Trigonal Ti2FeAlO6 from first principles

Ti2FeAlO6 was built from La2FeAlO6 (R-3; itself made from LaAlO3 by substitution) by replacing La by Ti.

Method
Structure relaxed by PBEsol in the program VASP. Also run on that structure: the hybrid HSEsol (VASP). Relaxed separately: the machine-learned potential PET-OMat-S.

Computing times, on virtual CPUs of a shared server
Method | k-points | One run
PBEsol (VASP) | 6×6×6 | not given
r2SCAN (Quantum ESPRESSO) | 6×6×6 | 18 min on 12 CPUs
HSEsol (VASP) | 3×3×3 | not given
PET-OMat-S | n/a | under 1 s on 1 CPU
One run is the wall time to compute the 10-atom cell from scratch, at fixed geometry with those k-points, plus any analysis of its bands, orbitals and charges, which differs between methods.

The HSEsol k-mesh misses a band edge, which was reached by a step of 0.14 eV along the PBEsol bands. The spins were started parallel, and another order may lie lower.

Structure
The crystal is trigonal (R-3). Its primitive cell in fractional coordinates:
a, b, c = 5.51, 5.51, 5.51 Å; α, β, γ = 54.41°, 54.41°, 54.41°
O 0.0722 0.3851 0.8028
O 0.8028 0.0722 0.3851
O 0.3851 0.8028 0.0722
O 0.9278 0.6149 0.1972
O 0.6149 0.1972 0.9278
O 0.1972 0.9278 0.6149
Al 0 0 0
Fe 0.5 0.5 0.5
Ti 0.8053 0.8053 0.8053
Ti 0.1947 0.1947 0.1947

Ti has 6 O at 1.89 to 2.11 Å; Al has 6 O at 1.91 Å; Fe has 6 O at 2.16 Å.

Properties
Property | Method and value
Band gap (eV) | PBEsol gives 0.23, HSEsol gives 0.95
Formation energy (eV/atom) | PBEsol gives −2.629
Spin moment per atom (μB) | PBEsol gives 0.30, HSEsol gives 0.30
Volume per atom (Å³) | PBEsol gives 10.29, PET-OMat-S gives 10.71
Bulk modulus (GPa) | PET-OMat-S gives 145

The PBEsol gap is so narrow that the bands may be crossed or inverted.

Stability
At 0 K, PET-OMat-S finds no imaginary vibration in a supercell of 80 atoms.